Relaxed structures: Sc2In2AlN5

The amount of Sn in Sc2In2AlN5 was varied, by putting it in place of one In atom (site 2 of 2) in cells of 30 and 20 atoms. In each cell the atoms and the lattice relaxed.

Sc2In2AlN5 (R3m), relaxed in BLYP (SIESTA):
{"group": "R3m", "cell": {"a": 3.242, "c": 39.72}, "sites": [["Al", "3a", 0, 0, 0.2022], ["In", "3a", 0, 0, 0.3985], ["In", "3a", 0, 0, 0.8035], ["N", "3a", 0, 0, 0.1012], ["N", "3a", 0, 0, 0.2976], ["N", "3a", 0, 0, 0.5079], ["N", "3a", 0, 0, 0.696], ["N", "3a", 0, 0, 0.8982], ["Sc", "3a", 0, 0, 0.5976], ["Sc", "3a", 0, 0, 0.9973]]}

Sn substituting for In (site 2 of 2) in Sc2In2AlN5 (R3m), 16.7% Sn, relaxed in PBEsol (VASP):
30
Lattice="-4.7394 2.7355 0.0004 -4.7394 -2.7355 -0.0004 0 -1.8217 12.9162" pbc="T T T"
Sc -4.739 -2.731 0.106
Sc -6.316 -0.001 0.108
Sc -3.162 -0.001 0.108
N -6.321 -1.824 1.384
N -3.158 -1.824 1.384
N -4.739 0.912 1.385
Sc -7.899 -0.913 2.651
Sc -4.739 -0.913 2.652
Sc -1.58 -0.913 2.651
N -4.739 -2.734 3.993
N -6.32 0.001 4.04
N -3.159 0.001 4.04
Al -6.293 -1.839 5.044
Al -3.185 -1.839 5.044
Al -4.739 0.938 5.047
N -4.739 -0.978 6.248
N -7.963 -0.872 6.251
N -1.516 -0.872 6.251
Sn -4.739 -2.734 7.624
In -6.319 0.002 7.606
In -3.159 0.002 7.606
N -6.28 -1.845 8.939
N -3.199 -1.845 8.939
N -4.739 0.957 8.941
In -7.9 -0.91 10.397
In -4.739 -0.912 10.397
In -1.579 -0.91 10.397
N -4.739 -2.734 11.725
N -6.319 0.001 11.705
N -3.16 0.001 11.705

Sn substituting for In (site 2 of 2) in Sc2In2AlN5 (R3m), 16.7% Sn, relaxed in BLYP (SIESTA):
30
Lattice="-4.8697 2.8112 -0.0001 -4.8697 -2.8112 0.0001 0 -1.8745 13.2885" pbc="T T T"
Sc -4.87 -2.809 0.117
Sc -6.492 -0.001 0.12
Sc -3.248 -0.001 0.12
N -6.496 -1.875 1.432
N -3.244 -1.875 1.432
N -4.87 0.936 1.432
Sc -8.116 -0.939 2.734
Sc -4.87 -0.939 2.734
Sc -1.623 -0.939 2.734
N -4.87 -2.81 4.067
N -6.494 0 4.091
N -3.246 0 4.091
Al -6.474 -1.887 5.187
Al -3.266 -1.887 5.187
Al -4.87 0.954 5.191
N -4.87 -0.973 6.352
N -8.154 -0.914 6.355
N -1.585 -0.914 6.355
Sn -4.87 -2.811 7.838
In -6.493 0 7.824
In -3.247 0 7.824
N -6.48 -1.879 9.228
N -3.259 -1.879 9.228
N -4.87 0.949 9.229
In -8.116 -0.938 10.712
In -4.87 -0.937 10.712
In -1.624 -0.938 10.712
N -4.87 -2.812 12.118
N -6.493 -0.001 12.119
N -3.246 -0.001 12.119

Sn substituting for In (site 2 of 2) in Sc2In2AlN5 (R3m), 25% Sn, relaxed in PBEsol (VASP):
20
Lattice="3.1644 0 0 1.5822 2.7405 0 0 1.827 25.9437" pbc="T T T"
Sc 1.582 2.74 0.05
N 1.582 0.913 1.386
Sc 3.164 1.827 2.603
N 1.582 2.74 4.039
Al 1.582 0.913 4.994
N 3.164 1.827 6.295
Sn 1.582 2.74 7.647
N 1.582 0.913 8.942
In 3.164 1.827 10.512
N 1.582 2.74 11.779
Sc 3.164 3.654 13.143
N 3.164 1.827 14.37
Sc 1.582 2.74 15.696
N 3.164 3.654 16.984
Al 3.164 1.827 18.097
N 1.582 2.74 19.196
In 3.164 3.654 20.617
N 3.164 1.827 21.996
In 1.582 2.74 23.365
N 3.164 3.654 24.755

Sn substituting for In (site 2 of 2) in Sc2In2AlN5 (R3m), 25% Sn, relaxed in BLYP (SIESTA):
20
Lattice="3.2507 0 0 1.6254 2.8152 0 0 1.8768 26.6505" pbc="T T T"
Sc 1.625 2.815 0.069
N 1.625 0.938 1.423
Sc 3.251 1.877 2.674
N 1.625 2.815 4.093
Al 1.625 0.938 5.126
N 3.251 1.877 6.369
Sn 1.625 2.815 7.851
N 1.625 0.938 9.243
In 3.251 1.877 10.808
N 1.625 2.815 12.182
Sc 3.251 3.754 13.506
N 3.251 1.877 14.774
Sc 1.625 2.815 16.129
N 3.251 3.754 17.404
Al 3.251 1.877 18.588
N 1.625 2.815 19.666
In 3.251 3.754 21.184
N 3.251 1.877 22.596
In 1.625 2.815 24.027
N 3.251 3.754 25.469
